Relaxed structures: SiO2

In SiO2, a fraction x of the Si atoms was replaced by Ge. Every composition used one cell of 12 atoms with 4 of these sites, and the atoms and the lattice relaxed.

Si3GeO8 (P3m1), unstable to distortion according to a learned potential, relaxed in PBE (Quantum ESPRESSO):
{"group": "P3m1", "cell": {"a": 5.366, "c": 8.79}, "sites": [["Ge", "1a", 0, 0, 0.9352], ["O", "1a", 0, 0, 0.7386], ["O", "1c", "2/3", "1/3", 0.2541], ["O", "3d", 0.3334, 0.1667, 0.4964], ["O", "3d", 0.3434, 0.1717, 0.0067], ["Si", "1a", 0, 0, 0.5545], ["Si", "1c", "2/3", "1/3", 0.0703], ["Si", "1c", "2/3", "1/3", 0.438]]}

SiGeO4 (P63mc), unstable to distortion according to a learned potential, relaxed in PBE (Quantum ESPRESSO):
{"group": "P6_3mc", "cell": {"a": 5.467, "c": 8.924}, "sites": [["Ge", "2b", "1/3", "2/3", 0.4376], ["O", "2b", "1/3", "2/3", 0.2437], ["O", "6c", 0.0113, 0.5057, 0.0021], ["Si", "2b", "1/3", "2/3", 0.0625]]}

SiGe3O8 (P3m1), unstable to distortion according to a learned potential, relaxed in PBE (Quantum ESPRESSO):
{"group": "P3m1", "cell": {"a": 5.557, "c": 9.101}, "sites": [["Ge", "1b", "1/3", "2/3", 0.4295], ["Ge", "1c", "2/3", "1/3", 0.5652], ["Ge", "1c", "2/3", "1/3", 0.9459], ["O", "1b", "1/3", "2/3", 0.2394], ["O", "1c", "2/3", "1/3", 0.7553], ["O", "3d", 0.0121, 0.506, 0.0046], ["O", "3d", 0.5003, 0.0006, 0.4964], ["Si", "1b", "1/3", "2/3", 0.0616]]}

GeO2 (P63/mmc), unstable to distortion according to a learned potential, relaxed in PBE (Quantum ESPRESSO):
{"group": "P6_3/mmc", "cell": {"a": 5.661, "c": 9.244}, "sites": [["Ge", "4f", "1/3", "2/3", 0.0625], ["O", "2c", "1/3", "2/3", 0.25], ["O", "6g", 0, 0.5, 0]]}
